Trigonal NaLiFe2Cl6 from first principles

This crystal was built from NaMnCl3 (R-3) by replacing 50% of the Na by Li in an ordered pattern, then replacing Mn by Fe.

How was it computed?
r2SCAN: meta-GGA DFT (our DFT code), gave the structure
HSE06: hybrid DFT (our DFT code), relaxed for itself
PBEsol: plane-wave DFT (our DFT code), relaxed for itself

Computing times, on virtual CPUs of a shared AMD EPYC server
Method | k-points | One run
r2SCAN (our DFT code) | 5×5×5 | 2.2 min on 1 CPU
PBEsol (our DFT code) | 5×5×5 | 81 s on 1 CPU
r2SCAN+rVV10 (our DFT code) | 5×5×5 | 96 s on 1 CPU
HISS (our DFT code) | 3×3×3 | 83 s on 2 CPUs
HSE06 (our DFT code) | 3×3×3 | 72 s on 2 CPUs
PBEsol+DMFT (w2dynamics) | 6×6×6 | not given
One run is the wall time to compute the 10-atom cell from scratch, at fixed geometry with those k-points, plus any analysis of its bands, orbitals and charges, which differs between methods. Semilocal runs correct the energies, forces and stresses of HISS (our DFT code) and HSE06 (our DFT code) for a coarse k-mesh, and a single run's time leaves them out. DMFT's k-points and times are for primitive cells, which can have fewer atoms, and one run covers its bands and all the iterations of its loop.

The HSE06 k-mesh is coarse, which can put its gap about 0.1 eV off. Bulk NaLiFe2Cl6 was computed with parallel spins. At its relaxed geometry under PBEsol, the lower of two antiparallel starts ends within 15 meV per magnetic atom, so the true order is left open.

Where are the atoms?
The crystal is trigonal (R3). Its primitive cell in POSCAR format:
NaLiFe2Cl6
1.0
3.1979 1.8463 5.9213
-3.1979 1.8463 5.9213
0 -3.6926 5.9213
Li Na Cl Fe
1 1 6 2
Direct
0.8548 0.8548 0.8548
0.1467 0.1467 0.1467
0.4578 0.7077 0.0694
0.5721 0.2638 0.9297
0.7077 0.0694 0.4578
0.2638 0.9297 0.5721
0.0694 0.4578 0.7077
0.9297 0.5721 0.2638
0.6609 0.6609 0.6609
0.3371 0.3371 0.3371

What is known of its stability?
At 0 K, r2SCAN finds a vibration that is very soft or unstable.

What does the calculation predict?
Property | r2SCAN | HSE06 | PBEsol
Band gap (eV) | 0.81 | 3.72 | 0.03
Formation energy (eV/atom) | −1.468 | −1.543 | −1.140
Spin moment per atom (μB) | 0.80 | 0.80 | 0.80
Volume per atom (Å³) | 20.98 | 21.57 | 20.03

In r2SCAN the valence edge is mainly Fe d; the conduction edge is mainly Fe d. The hybrid HISS in our DFT code disagrees on the band gap, giving 5.29 eV. The hybrid HSE06 in the program Quantum ESPRESSO has no result, as it failed a test of convergence. Dynamical mean-field theory (PBEsol+DMFT in w2dynamics; U = 7.2 eV and J = 0.82 eV on Fe d; a static U of 4 eV on Cl p) describes the paramagnet at 600 K. Such results depend on U and J, and a gap is typically 0.6 eV off. The paramagnet is an insulator, whose states are 93% Fe d just below the gap and 94% just above. It has a gap of about 3.9 eV and unscreened d moments of up to 3.9 μB.